Relaxed structures: Hf3Te2

In Hf3Te2, every Hf atom was replaced by Ti or Zr. Each began in the structure of Hf3Te2, and the atoms and the lattice relaxed within its symmetry.

Ti3Te2 (I4/mmm), relaxed in optPBE-vdW (VASP):
{"group": "I4/mmm", "cell": {"a": 3.544, "c": 18.083}, "sites": [["Te", "4e", 0, 0, 0.1582], ["Ti", "2a", 0, 0, 0], ["Ti", "4e", 0, 0, 0.4159]]}

Zr3Te2 (I4/mmm), relaxed in optPBE-vdW (VASP):
{"group": "I4/mmm", "cell": {"a": 3.778, "c": 18.563}, "sites": [["Te", "4e", 0, 0, 0.1647], ["Zr", "2a", 0, 0, 0], ["Zr", "4e", 0, 0, 0.4049]]}

Ti3Te2 (I4/mmm), held on the lattice of Hf3Te2, relaxed in r2SCAN+D3(BJ) (our DFT code):
{"group": "I4/mmm", "cell": {"a": 3.682, "c": 18.185}, "sites": [["Te", "4e", 0, 0, 0.153], ["Ti", "2a", 0, 0, 0], ["Ti", "4e", 0, 0, 0.4161]]}

Ti3Te2 (I4/mmm), held on the lattice of Hf3Te2, relaxed in rVV10 (our DFT code):
{"group": "I4/mmm", "cell": {"a": 3.723, "c": 18.485}, "sites": [["Te", "4e", 0, 0, 0.1528], ["Ti", "2a", 0, 0, 0], ["Ti", "4e", 0, 0, 0.4188]]}

Ti3Te2 (I4/mmm), held on the lattice of Hf3Te2, relaxed in optPBE-vdW (VASP):
{"group": "I4/mmm", "cell": {"a": 3.717, "c": 18.636}, "sites": [["Te", "4e", 0, 0, 0.1507], ["Ti", "2a", 0, 0, 0], ["Ti", "4e", 0, 0, 0.4192]]}

Ti3Te2 (I4/mmm), held on the lattice of Hf3Te2, relaxed in HSE06+D3(BJ) (our DFT code):
{"group": "I4/mmm", "cell": {"a": 3.634, "c": 17.278}, "sites": [["Te", "4e", 0, 0, 0.1596], ["Ti", "2a", 0, 0, 0], ["Ti", "4e", 0, 0, 0.413]]}
